Relaxed structures: PoSe3

Films of PoSe3 with (001) faces were cut to different thicknesses. Each has the bulk's composition, and bare surfaces. The in-plane lattice was held at the bulk's, and all atoms relaxed.

The (001) surface of PoSe3 (Im-3m), 8.8 Å film, relaxed in r2SCAN:
12
Lattice="5.9198 0 0 0 5.9198 0 0 0 18.8618" pbc="T T F"
Po 0 2.96 6.528
Se 2.96 0 6.617
Se 0 0 6.786
Se 2.96 2.96 6.786
Se 0 0 9.431
Po 2.96 0 9.431
Se 0 2.96 9.431
Se 2.96 2.96 9.431
Se 0 0 12.076
Se 2.96 2.96 12.076
Se 2.96 0 12.245
Po 0 2.96 12.334

The (001) surface of PoSe3 (Im-3m), 8.8 Å film, relaxed in PBEsol:
12
Lattice="5.8574 0 0 0 5.8574 0 0 0 18.8618" pbc="T T F"
Po 0 2.929 6.435
Se 2.929 0 6.585
Se 0 0 6.726
Se 2.929 2.929 6.726
Se 0 0 9.431
Po 2.929 0 9.431
Se 0 2.929 9.431
Se 2.929 2.929 9.431
Se 0 0 12.136
Se 2.929 2.929 12.136
Se 2.929 0 12.277
Po 0 2.929 12.426

The (001) surface of PoSe3 (Im-3m), 11.7 Å film, relaxed in r2SCAN (doubtful: the k-mesh, or the interpolation on it, may be too coarse):
16
Lattice="5.9198 0 0 0 5.9198 0 0 0 21.7927" pbc="T T F"
Po 0 2.96 6.056
Se 2.96 0 6.538
Se 0 0 6.577
Se 2.96 2.96 6.577
Po 2.96 0 9.399
Se 0 0 9.605
Se 0 2.96 9.57
Se 2.96 2.96 9.605
Se 0 0 12.188
Se 2.96 0 12.223
Se 2.96 2.96 12.188
Po 0 2.96 12.394
Se 0 0 15.216
Se 2.96 2.96 15.216
Se 0 2.96 15.255
Po 2.96 0 15.737

The (001) surface of PoSe3 (Im-3m), 11.7 Å film, relaxed in PBEsol:
16
Lattice="5.8574 0 0 0 5.8574 0 0 0 21.7927" pbc="T T F"
Po 0 2.929 6.148
Se 2.929 0 6.606
Se 0 0 6.658
Se 2.929 2.929 6.658
Po 2.929 0 9.455
Se 0 2.929 9.519
Se 0 0 9.579
Se 2.929 2.929 9.579
Se 0 0 12.213
Se 2.929 2.929 12.213
Se 2.929 0 12.274
Po 0 2.929 12.338
Se 0 0 15.134
Se 2.929 2.929 15.134
Se 0 2.929 15.187
Po 2.929 0 15.645

The (001) surface of PoSe3 (Im-3m), 14.7 Å film, relaxed in r2SCAN (doubtful: the k-mesh, or the interpolation on it, may be too coarse):
20
Lattice="5.9198 0 0 0 5.9198 0 0 0 24.7236" pbc="T T F"
Po 0 2.96 5.911
Se 0 0 6.43
Se 2.96 2.96 6.43
Se 2.96 0 6.522
Po 2.96 0 9.324
Se 0 2.96 9.522
Se 0 0 9.622
Se 2.96 2.96 9.622
Se 0 0 12.362
Se 2.96 0 12.362
Po 0 2.96 12.362
Se 2.96 2.96 12.362
Se 0 0 15.101
Se 2.96 2.96 15.101
Se 0 2.96 15.202
Po 2.96 0 15.399
Se 2.96 0 18.201
Se 0 0 18.294
Se 2.96 2.96 18.294
Po 0 2.96 18.813

The (001) surface of PoSe3 (Im-3m), 14.7 Å film, relaxed in PBEsol:
20
Lattice="5.8574 0 0 0 5.8574 0 0 0 24.7236" pbc="T T F"
Po 0 2.929 6.239
Se 0 0 6.601
Se 2.929 0 6.602
Se 2.929 2.929 6.601
Po 2.929 0 9.411
Se 0 2.929 9.508
Se 0 0 9.617
Se 2.929 2.929 9.617
Se 0 0 12.362
Se 2.929 0 12.362
Po 0 2.929 12.362
Se 2.929 2.929 12.362
Se 0 0 15.106
Se 2.929 2.929 15.106
Se 0 2.929 15.216
Po 2.929 0 15.313
Se 0 0 18.122
Se 2.929 0 18.122
Se 2.929 2.929 18.122
Po 0 2.929 18.485

The (001) surface of PoSe3 (Im-3m), 17.6 Å film, relaxed in r2SCAN (doubtful: the k-mesh, or the interpolation on it, may be too coarse):
24
Lattice="5.9198 0 0 0 5.9198 0 0 0 27.6545" pbc="T T F"
Po 0 2.96 5.701
Se 0 0 6.186
Se 2.96 2.96 6.186
Se 2.96 0 6.343
Po 2.96 0 9.16
Se 0 0 9.543
Se 0 2.96 9.511
Se 2.96 2.96 9.543
Po 0 2.96 12.339
Se 2.96 0 12.371
Se 0 0 12.496
Se 2.96 2.96 12.496
Se 0 0 15.158
Se 2.96 2.96 15.158
Po 2.96 0 15.315
Se 0 2.96 15.283
Se 0 0 18.112
Se 2.96 0 18.144
Se 2.96 2.96 18.112
Po 0 2.96 18.495
Se 0 2.96 21.312
Se 0 0 21.468
Se 2.96 2.96 21.468
Po 2.96 0 21.954

The (001) surface of PoSe3 (Im-3m), 17.6 Å film, relaxed in PBEsol:
24
Lattice="5.8574 0 0 0 5.8574 0 0 0 27.6545" pbc="T T F"
Po 0 2.929 6.047
Se 0 0 6.58
Se 2.929 0 6.556
Se 2.929 2.929 6.58
Po 2.929 0 9.38
Se 0 2.929 9.492
Se 0 0 9.553
Se 2.929 2.929 9.553
Po 0 2.929 12.322
Se 0 0 12.374
Se 2.929 0 12.358
Se 2.929 2.929 12.374
Se 0 0 15.281
Po 2.929 0 15.333
Se 0 2.929 15.297
Se 2.929 2.929 15.281
Se 0 0 18.102
Se 2.929 2.929 18.102
Se 2.929 0 18.162
Po 0 2.929 18.274
Se 0 0 21.075
Se 0 2.929 21.099
Se 2.929 2.929 21.075
Po 2.929 0 21.607
